Relaxed structures: LiHg

In LiHg, every Hg atom was replaced by Ag, Au or Pb. Each began in the structure of LiHg, and the atoms and the lattice relaxed within its symmetry.

LiHg (Pm-3m), relaxed in PBE (Quantum ESPRESSO):
{"group": "Pm-3m", "cell": {"a": 3.337}, "sites": [["Hg", "1a", 0, 0, 0], ["Li", "1b", 0.5, 0.5, 0.5]]}

LiHg (Pm-3m), relaxed in PBE+D3 (GPAW):
{"group": "Pm-3m", "cell": {"a": 3.281}, "sites": [["Hg", "1a", 0, 0, 0], ["Li", "1b", 0.5, 0.5, 0.5]]}

LiAg (Pm-3m), relaxed in r2SCAN (GPAW):
{"group": "Pm-3m", "cell": {"a": 3.15}, "sites": [["Ag", "1a", 0, 0, 0], ["Li", "1b", 0.5, 0.5, 0.5]]}

LiPb (Pm-3m), relaxed in PBE (Quantum ESPRESSO):
{"group": "Pm-3m", "cell": {"a": 3.576}, "sites": [["Li", "1b", 0.5, 0.5, 0.5], ["Pb", "1a", 0, 0, 0]]}

LiPb (Pm-3m), relaxed in PBE+D3 (GPAW):
{"group": "Pm-3m", "cell": {"a": 3.519}, "sites": [["Li", "1b", 0.5, 0.5, 0.5], ["Pb", "1a", 0, 0, 0]]}

LiAu (Pm-3m), held on the lattice of LiHg, relaxed in PBE (Quantum ESPRESSO):
{"group": "Pm-3m", "cell": {"a": 3.337}, "sites": [["Au", "1a", 0, 0, 0], ["Li", "1b", 0.5, 0.5, 0.5]]}

LiAu (Pm-3m), held on the lattice of LiHg, relaxed in r2SCAN (GPAW):
{"group": "Pm-3m", "cell": {"a": 3.315}, "sites": [["Au", "1a", 0, 0, 0], ["Li", "1b", 0.5, 0.5, 0.5]]}
